Relaxed structures: HfTiO4

Films of HfTiO4 with (100) faces were cut to different thicknesses. Each has the bulk's composition, and bare surfaces. The in-plane lattice was held at the bulk's, and all atoms relaxed.

HfTiO4 (P-421m), relaxed in LDA (Quantum ESPRESSO):
{"group": "P-42_1m", "cell": {"a": 4.649, "c": 6.091}, "sites": [["Hf", "2c", 0, 0.5, 0.6285], ["O", "4e", 0.1911, 0.6911, 0.3635], ["O", "4e", 0.1993, 0.6993, 0.8873], ["Ti", "2c", 0, 0.5, 0.1195]]}

The (100) surface of HfTiO4 (P-421m), 4.7 Å film, relaxed in LDA (Quantum ESPRESSO):
12
Lattice="4.649 0 0 0 6.0903 0 0 0 17.1947" pbc="T T F"
O 3.079 0.664 6.512
O 3.213 3.868 6.599
Hf 2.502 2.262 7.491
Ti 2.587 5.315 7.473
O 1.274 0.716 8.227
O 1.293 3.847 8.154
O 3.618 2.243 9.04
O 3.598 5.374 8.968
Ti 0.263 0.775 9.721
Hf 0.177 3.828 9.704
O 0.888 2.222 10.596
O 0.754 5.426 10.682

The (100) surface of HfTiO4 (P-421m), 7.0 Å film, relaxed in LDA (Quantum ESPRESSO):
18
Lattice="4.649 0 0 0 6.0903 0 0 0 19.5277" pbc="T T F"
O 2.873 0.655 6.46
O 3.1 3.884 6.58
Hf 2.375 2.264 7.483
Ti 2.463 5.31 7.465
O 1.24 3.855 8.181
O 1.213 0.745 8.312
O 3.661 2.24 8.933
O 3.641 5.401 8.908
Ti 0 0.748 9.764
Hf 0 3.837 9.764
O 0.988 2.24 10.595
O 1.008 5.401 10.62
O 3.436 0.745 11.216
O 3.409 3.855 11.346
Hf 2.274 2.264 12.044
Ti 2.186 5.31 12.062
O 1.549 3.884 12.947
O 1.776 0.655 13.067

The (100) surface of HfTiO4 (P-421m), 9.3 Å film, relaxed in LDA (Quantum ESPRESSO):
24
Lattice="4.649 0 0 0 6.0903 0 0 0 21.8607" pbc="T T F"
O 2.911 0.64 6.443
O 3.183 3.871 6.567
Hf 2.46 2.261 7.465
Ti 2.541 5.292 7.455
O 1.305 3.839 8.171
O 1.283 0.743 8.319
O 3.715 2.217 8.916
O 3.705 5.402 8.874
Hf 0.074 3.826 9.74
Ti 0.161 0.728 9.752
O 0.933 2.226 10.649
O 0.975 5.394 10.638
O 3.3 0.696 11.223
O 3.257 3.865 11.211
Hf 2.398 2.264 12.121
Ti 2.486 5.362 12.109
O 1.39 3.873 12.945
O 1.38 0.689 12.986
O 3.607 5.347 13.542
O 3.63 2.251 13.689
Ti 0.217 0.798 14.406
Hf 0.135 3.829 14.396
O 0.858 2.219 15.294
O 0.586 5.45 15.418
